Relaxed structures: Ti2CSn

Shear strain was applied to Ti2CSn between [0001] and [1-100]. The strain is the decrease of the right angle between them, in hundredths of a radian. Indices refer to the conventional cell of the ordered crystal (P63/mmc). Only the atoms relaxed in the strained cells.

Ti2CSn (P63/mmc), relaxed in WC (SIESTA):
{"group": "P6_3/mmc", "cell": {"a": 3.152, "c": 13.712}, "sites": [["C", "2a", 0, 0, 0], ["Sn", "2d", "1/3", "2/3", 0.75], ["Ti", "4f", "1/3", "2/3", 0.0808]]}

Ti2CSn (P63/mmc), +2.25% shear strain between [0001] and [1-100], relaxed in r2SCAN (VASP):
{"group": "C2/m", "cell": {"a": 5.49, "b": 3.169, "c": 13.721, "beta": 91.29}, "sites": [["C", "2a", 0, 0, 0], ["C", "2c", 0, 0, 0.5], ["Sn", "4i", 0.1673, 0.5, 0.75], ["Ti", "4i", 0.1639, 0.5, 0.4189], ["Ti", "4i", 0.1695, 0.5, 0.0811]]}

Ti2CSn (P63/mmc), +2.25% shear strain between [0001] and [1-100], relaxed in PBE (GPAW):
{"group": "C2/m", "cell": {"a": 5.499, "b": 3.175, "c": 13.781, "beta": 91.29}, "sites": [["C", "2a", 0, 0, 0], ["C", "2c", 0, 0, 0.5], ["Sn", "4i", 0.1673, 0.5, 0.75], ["Ti", "4i", 0.1639, 0.5, 0.4193], ["Ti", "4i", 0.1695, 0.5, 0.0807]]}

Ti2CSn (P63/mmc), +2.25% shear strain between [0001] and [1-100], relaxed in WC (SIESTA):
{"group": "C2/m", "cell": {"a": 5.46, "b": 3.152, "c": 13.713, "beta": 91.29}, "sites": [["C", "2a", 0, 0, 0], ["C", "2c", 0, 0, 0.5], ["Sn", "4i", 0.1674, 0.5, 0.75], ["Ti", "4i", 0.1639, 0.5, 0.4192], ["Ti", "4i", 0.1695, 0.5, 0.0808]]}

Ti2CSn (P63/mmc), +4.5% shear strain between [0001] and [1-100], relaxed in r2SCAN (VASP):
{"group": "C2/m", "cell": {"a": 5.491, "b": 3.169, "c": 13.724, "beta": 92.58}, "sites": [["C", "2a", 0, 0, 0], ["C", "2c", 0, 0, 0.5], ["Sn", "4i", 0.1694, 0.5, 0.7499], ["Ti", "4i", 0.1611, 0.5, 0.419], ["Ti", "4i", 0.1723, 0.5, 0.081]]}

Ti2CSn (P63/mmc), +4.5% shear strain between [0001] and [1-100], relaxed in PBE (GPAW):
{"group": "C2/m", "cell": {"a": 5.5, "b": 3.175, "c": 13.784, "beta": 92.58}, "sites": [["C", "2a", 0, 0, 0], ["C", "2c", 0, 0, 0.5], ["Sn", "4i", 0.1695, 0.5, 0.7499], ["Ti", "4i", 0.161, 0.5, 0.4194], ["Ti", "4i", 0.1724, 0.5, 0.0806]]}

Ti2CSn (P63/mmc), +4.5% shear strain between [0001] and [1-100], relaxed in WC (SIESTA):
{"group": "C2/m", "cell": {"a": 5.461, "b": 3.152, "c": 13.716, "beta": 92.58}, "sites": [["C", "2a", 0, 0, 0], ["C", "2c", 0, 0, 0.5], ["Sn", "4i", 0.1696, 0.5, 0.7499], ["Ti", "4i", 0.1611, 0.5, 0.4193], ["Ti", "4i", 0.1723, 0.5, 0.0807]]}

Ti2CSn (P63/mmc), +6.75% shear strain between [0001] and [1-100], relaxed in r2SCAN (VASP):
{"group": "C2/m", "cell": {"a": 5.493, "b": 3.169, "c": 13.728, "beta": 93.87}, "sites": [["C", "2a", 0, 0, 0], ["C", "2c", 0, 0, 0.5], ["Sn", "4i", 0.1733, 0.5, 0.7498], ["Ti", "4i", 0.1583, 0.5, 0.4191], ["Ti", "4i", 0.1752, 0.5, 0.0809]]}

Ti2CSn (P63/mmc), +6.75% shear strain between [0001] and [1-100], relaxed in PBE (GPAW):
{"group": "C2/m", "cell": {"a": 5.502, "b": 3.175, "c": 13.788, "beta": 93.87}, "sites": [["C", "2a", 0, 0, 0], ["C", "2c", 0, 0, 0.5], ["Sn", "4i", 0.1736, 0.5, 0.7498], ["Ti", "4i", 0.1581, 0.5, 0.4195], ["Ti", "4i", 0.1754, 0.5, 0.0805]]}

Ti2CSn (P63/mmc), +6.75% shear strain between [0001] and [1-100], relaxed in WC (SIESTA):
{"group": "C2/m", "cell": {"a": 5.463, "b": 3.152, "c": 13.72, "beta": 93.87}, "sites": [["C", "2a", 0, 0, 0], ["C", "2c", 0, 0, 0.5], ["Sn", "4i", 0.1737, 0.5, 0.7498], ["Ti", "4i", 0.158, 0.5, 0.4194], ["Ti", "4i", 0.1754, 0.5, 0.0806]]}
